Relaxed structures: PtS

Biaxial strain was applied to PtS in the (001) plane. Positive strain is tensile. The atoms and the rest of the lattice relaxed, so that the only stress is the imposed one.

PtS (P42/mmc), relaxed in r2SCAN+rVV10 (VASP):
{"group": "P4_2/mmc", "cell": {"a": 3.478, "c": 6.119}, "sites": [["Pt", "2c", 0, 0.5, 0], ["S", "2e", 0, 0, 0.25]]}

PtS (P42/mmc), -1.5% biaxial strain in the (001) plane, relaxed in r2SCAN (VASP):
{"group": "P4_2/mmc", "cell": {"a": 3.444, "c": 6.186}, "sites": [["Pt", "2c", 0, 0.5, 0], ["S", "2e", 0, 0, 0.25]]}

PtS (P42/mmc), -1.5% biaxial strain in the (001) plane, relaxed in PBEsol (VASP):
{"group": "P4_2/mmc", "cell": {"a": 3.422, "c": 6.147}, "sites": [["Pt", "2c", 0, 0.5, 0], ["S", "2e", 0, 0, 0.25]]}

PtS (P42/mmc), -1.5% biaxial strain in the (001) plane, relaxed in PBE (GPAW):
{"group": "P4_2/mmc", "cell": {"a": 3.479, "c": 6.199}, "sites": [["Pt", "2c", 0, 0.5, 0], ["S", "2e", 0, 0, 0.25]]}

PtS (P42/mmc), -1.5% biaxial strain in the (001) plane, relaxed in r2SCAN+rVV10 (VASP):
{"group": "P4_2/mmc", "cell": {"a": 3.426, "c": 6.194}, "sites": [["Pt", "2c", 0, 0.5, 0], ["S", "2e", 0, 0, 0.25]]}

PtS (P42/mmc), -3% biaxial strain in the (001) plane, relaxed in r2SCAN (VASP):
{"group": "P4_2/mmc", "cell": {"a": 3.391, "c": 6.263}, "sites": [["Pt", "2c", 0, 0.5, 0], ["S", "2e", 0, 0, 0.25]]}

PtS (P42/mmc), -3% biaxial strain in the (001) plane, relaxed in PBE (GPAW):
{"group": "P4_2/mmc", "cell": {"a": 3.426, "c": 6.279}, "sites": [["Pt", "2c", 0, 0.5, 0], ["S", "2e", 0, 0, 0.25]]}

PtS (P42/mmc), -3% biaxial strain in the (001) plane, relaxed in r2SCAN+rVV10 (VASP):
{"group": "P4_2/mmc", "cell": {"a": 3.374, "c": 6.274}, "sites": [["Pt", "2c", 0, 0.5, 0], ["S", "2e", 0, 0, 0.25]]}

PtS (P42/mmc), -4.5% biaxial strain in the (001) plane, relaxed in r2SCAN (VASP):
{"group": "P4_2/mmc", "cell": {"a": 3.339, "c": 6.344}, "sites": [["Pt", "2c", 0, 0.5, 0], ["S", "2e", 0, 0, 0.25]]}

PtS (P42/mmc), -4.5% biaxial strain in the (001) plane, relaxed in PBEsol (VASP):
{"group": "P4_2/mmc", "cell": {"a": 3.318, "c": 6.316}, "sites": [["Pt", "2c", 0, 0.5, 0], ["S", "2e", 0, 0, 0.25]]}

PtS (P42/mmc), -4.5% biaxial strain in the (001) plane, relaxed in PBE (GPAW):
{"group": "P4_2/mmc", "cell": {"a": 3.373, "c": 6.361}, "sites": [["Pt", "2c", 0, 0.5, 0], ["S", "2e", 0, 0, 0.25]]}

PtS (P42/mmc), -4.5% biaxial strain in the (001) plane, relaxed in r2SCAN+rVV10 (VASP):
{"group": "P4_2/mmc", "cell": {"a": 3.322, "c": 6.356}, "sites": [["Pt", "2c", 0, 0.5, 0], ["S", "2e", 0, 0, 0.25]]}

PtS (P42/mmc), -4.5% biaxial strain in the (001) plane, other dimensions held, relaxed in r2SCAN (VASP):
{"group": "P4_2/mmc", "cell": {"a": 3.339, "c": 6.111}, "sites": [["Pt", "2c", 0, 0.5, 0], ["S", "2e", 0, 0, 0.25]]}

PtS (P42/mmc), -4.5% biaxial strain in the (001) plane, other dimensions held, relaxed in PBEsol (VASP):
{"group": "P4_2/mmc", "cell": {"a": 3.318, "c": 6.068}, "sites": [["Pt", "2c", 0, 0.5, 0], ["S", "2e", 0, 0, 0.25]]}

PtS (P42/mmc), -4.5% biaxial strain in the (001) plane, other dimensions held, relaxed in PBE (GPAW):
{"group": "P4_2/mmc", "cell": {"a": 3.373, "c": 6.123}, "sites": [["Pt", "2c", 0, 0.5, 0], ["S", "2e", 0, 0, 0.25]]}

PtS (P42/mmc), -4.5% biaxial strain in the (001) plane, other dimensions held, relaxed in r2SCAN+rVV10 (VASP):
{"group": "P4_2/mmc", "cell": {"a": 3.322, "c": 6.119}, "sites": [["Pt", "2c", 0, 0.5, 0], ["S", "2e", 0, 0, 0.25]]}
